Relaxed structures: Pb2InNbO6

In Pb2InNbO6, every Pb atom was replaced by Ge, Sr, Sn or Ba. Each began in the structure of Pb2InNbO6, and the atoms and the lattice relaxed within its symmetry.

Sr2InNbO6 (Amm2), unstable to distortion according to a learned potential, relaxed in PBE (VASP):
{"group": "Amm2", "cell": {"a": 8.237, "b": 5.875, "c": 5.958}, "sites": [["In", "2b", 0.5, 0, 0.5163], ["Nb", "2a", 0, 0, 0.4912], ["O", "4c", 0.2298, 0, 0.5549], ["O", "4d", 0, 0.2459, 0.2873], ["O", "4e", 0.5, 0.2473, 0.7729], ["Sr", "4c", 0.2753, 0, 0.9883]]}

Ba2InNbO6 (Amm2), held on the lattice of Pb2InNbO6, relaxed in PBE (VASP):
{"group": "Amm2", "cell": {"a": 8.151, "b": 6.019, "c": 6.165}, "sites": [["Ba", "4c", 0.2679, 0, 0.0049], ["In", "2b", 0.5, 0, 0.5203], ["Nb", "2a", 0, 0, 0.4793], ["O", "4c", 0.2287, 0, 0.5497], ["O", "4d", 0, 0.2377, 0.2814], ["O", "4e", 0.5, 0.2477, 0.2712]]}
